Crystal record: Cd2Zn3Se3Te2 (R3m)

The starting structure is that of ZnSe (F-43m), with 2/5 of the Se replaced by Te and 2/5 of the Zn replaced by Cd in one ordered arrangement.

Structure relaxed by PBEsol in the program VASP. Also run on that structure: TPSS (VASP). Relaxed separately: the machine-learned potential MACE-MPA-0.

Computing times, on virtual CPUs of a shared server
Method | k-points | One run
PBEsol (VASP) | 7×7×7 | 3.8 min on 2 CPUs
TPSS (VASP) | 7×7×7 | 39 min on 6 CPUs
MACE-MPA-0 | n/a | under 1 s on 1 CPU
One run is the wall time to compute the 10-atom cell from scratch, at fixed geometry with those k-points, plus any analysis of its bands, orbitals and charges, which differs between methods.

Spin-orbit coupling is left out of the properties listed below, though the crystal holds Te.

The crystal is trigonal (R3m). Its primitive cell in JSON:
{"lattice_angstrom": [[-4.2233, 0.0, 0.0], [2.1116, 3.6575, 0.0], [2.1116, -1.2192, -17.3998]], "species": ["Zn", "Zn", "Zn", "Se", "Se", "Se", "Cd", "Cd", "Te", "Te"], "fractional": [[0.9907, 0.9953, 0.986], [0.6133, 0.8067, 0.42], [0.4002, 0.2001, 0.6002], [0.3064, 0.1532, 0.4596], [0.0934, 0.5467, 0.6401], [0.8976, 0.9488, 0.8464], [0.7987, 0.3993, 0.198], [0.1943, 0.5971, 0.7914], [0.6925, 0.3462, 0.0387], [0.513, 0.7565, 0.2694]]}

Band gap (eV): PBEsol gives 0.00, TPSS gives 0.24
Formation energy (eV/atom): PBEsol gives −0.486, MACE-MPA-0 gives −0.567
Volume per atom (Å³): PBEsol gives 26.88, MACE-MPA-0 gives 28.72
Bulk modulus (GPa): MACE-MPA-0 gives 43

It has no band gap in PBEsol.

At 0 K, MACE-MPA-0 finds no imaginary vibration in a supercell of 40 atoms.